Relaxed structures: InAl2Sb3

Films of InAl2Sb3 with (11-20) faces were cut to different thicknesses. Each has the bulk's composition, and bare surfaces. Indices refer to the conventional cell of the ordered crystal (P3m1). On the cubic axes of the simpler crystal in which Al and In aren't told apart, (11-20) is of the type {110}. The in-plane lattice was held at the bulk's, and all atoms relaxed.

The (11-20) surface of InAl2Sb3 (P3m1), 4.5 Å film, relaxed in PBE (VASP):
12
Lattice="11.0241 0 0 0 7.7915 0 0 0 15.2493" pbc="T T F"
Sb 6.155 1.122 6.06
Sb 2.637 3.713 6.283
Sb 10.066 6.241 6.266
Al 3.799 1.502 7.289
In 7.445 6.707 7.333
Al 0.215 4.09 7.376
Al 0.215 0.194 7.873
In 7.445 2.811 7.917
Al 3.799 5.398 7.96
Sb 10.066 2.345 8.984
Sb 2.637 7.609 8.966
Sb 6.155 5.018 9.189

The (11-20) surface of InAl2Sb3 (P3m1), 6.7 Å film, relaxed in PBE (VASP):
18
Lattice="11.0241 0 0 0 7.7915 0 0 0 17.4986" pbc="T T F"
Sb 6.309 1.396 6.1
Sb 2.759 3.896 6.308
Sb 10.287 6.485 6.299
In 7.484 6.707 6.854
Al 3.797 1.516 7.011
Al 0.202 4.093 7.073
In 7.101 2.325 8.749
Sb 10.031 2.34 8.749
Al 3.426 4.934 8.749
Sb 6.149 5.031 8.749
Al 10.936 7.518 8.749
Sb 2.653 7.583 8.749
Al 0.202 4.093 10.426
Al 3.797 1.516 10.488
In 7.484 6.707 10.644
Sb 2.759 3.896 11.19
Sb 10.287 6.485 11.199
Sb 6.309 1.396 11.399

The (11-20) surface of InAl2Sb3 (P3m1), 9.0 Å film, relaxed in PBE (VASP):
24
Lattice="11.0241 0 0 0 7.7915 0 0 0 19.7478" pbc="T T F"
Sb 6.275 1.362 6.001
Sb 2.782 3.907 6.309
Sb 10.284 6.492 6.289
In 7.512 6.778 6.963
Al 3.833 1.557 7.1
Al 0.265 4.163 7.181
In 7.218 2.441 8.504
Al 10.974 7.625 8.649
Al 3.523 5.048 8.651
Sb 10.099 2.428 8.832
Sb 6.219 5.089 8.832
Sb 2.673 7.65 8.831
Sb 6.219 1.193 10.915
Sb 2.673 3.754 10.917
Sb 10.099 6.324 10.916
Al 3.523 1.153 11.097
Al 10.974 3.73 11.098
In 7.218 6.337 11.244
Al 0.265 0.267 12.567
Al 3.833 5.453 12.648
In 7.512 2.882 12.785
Sb 2.782 0.012 13.439
Sb 10.284 2.597 13.459
Sb 6.275 5.258 13.747
